Relaxed structures: HgGeSb2

A uniaxial stress strained HgGeSb2 along [0001]. Positive strain is tensile. Indices refer to the conventional cell of the ordered crystal (R3m). The atoms and the rest of the lattice relaxed, so that the only stress is the imposed one.

HgGeSb2 (R3m), -0.8% uniaxial strain along [0001], relaxed in PBEsol (VASP):
{"group": "R3m", "cell": {"a": 4.507, "c": 21.515}, "sites": [["Ge", "3a", 0, 0, 0.9961], ["Hg", "3a", 0, 0, 0.5054], ["Sb", "3a", 0, 0, 0.3745], ["Sb", "3a", 0, 0, 0.8741]]}

HgGeSb2 (R3m), +0.8% uniaxial strain along [0001], relaxed in PBEsol (VASP):
{"group": "R3m", "cell": {"a": 4.484, "c": 21.862}, "sites": [["Ge", "3a", 0, 0, 0.9957], ["Hg", "3a", 0, 0, 0.504], ["Sb", "3a", 0, 0, 0.375], ["Sb", "3a", 0, 0, 0.8753]]}

HgGeSb2 (R3m), +1.6% uniaxial strain along [0001], relaxed in PBEsol (VASP):
{"group": "R3m", "cell": {"a": 4.473, "c": 22.035}, "sites": [["Ge", "3a", 0, 0, 0.0045], ["Hg", "3a", 0, 0, 0.4966], ["Sb", "3a", 0, 0, 0.1242], ["Sb", "3a", 0, 0, 0.6248]]}

HgGeSb2 (R3m), +1.6% uniaxial strain along [0001], other dimensions held, relaxed in PBEsol (VASP):
{"group": "R3m", "cell": {"a": 4.496, "c": 22.035}, "sites": [["Ge", "3a", 0, 0, 0.9955], ["Hg", "3a", 0, 0, 0.5039], ["Sb", "3a", 0, 0, 0.375], ["Sb", "3a", 0, 0, 0.8755]]}
